Relaxed structures: HfZrMo4

In HfZrMo4, one Zr atom in 4 was replaced by Sc, V or Ta. All runs used one cell of 24 atoms, in which the atoms and the lattice relaxed.

Sc substituting for Zr in HfZrMo4 (F-43m), 1 in 4, relaxed in PBEsol (VASP):
{"group": "P-43m", "cell": {"a": 7.508}, "sites": [["Hf", "4e", 0.2497, 0.2497, 0.7503], ["Mo", "4e", 0.375, 0.375, 0.375], ["Mo", "12i", 0.1249, 0.1249, 0.3748], ["Sc", "1a", 0, 0, 0], ["Zr", "3c", 0, 0.5, 0.5]]}

V substituting for Zr in HfZrMo4 (F-43m), 1 in 4, relaxed in PBEsol (VASP):
{"group": "P-43m", "cell": {"a": 7.477}, "sites": [["Hf", "4e", 0.2482, 0.2482, 0.7518], ["Mo", "4e", 0.374, 0.374, 0.374], ["Mo", "12i", 0.1234, 0.1234, 0.3724], ["V", "1a", 0, 0, 0], ["Zr", "3c", 0, 0.5, 0.5]]}

Ta substituting for Zr in HfZrMo4 (F-43m), 1 in 4, relaxed in PBEsol (VASP):
{"group": "P-43m", "cell": {"a": 7.492}, "sites": [["Hf", "4e", 0.2491, 0.2491, 0.7509], ["Mo", "4e", 0.3742, 0.3742, 0.3742], ["Mo", "12i", 0.1238, 0.1238, 0.3732], ["Ta", "1a", 0, 0, 0], ["Zr", "3c", 0, 0.5, 0.5]]}
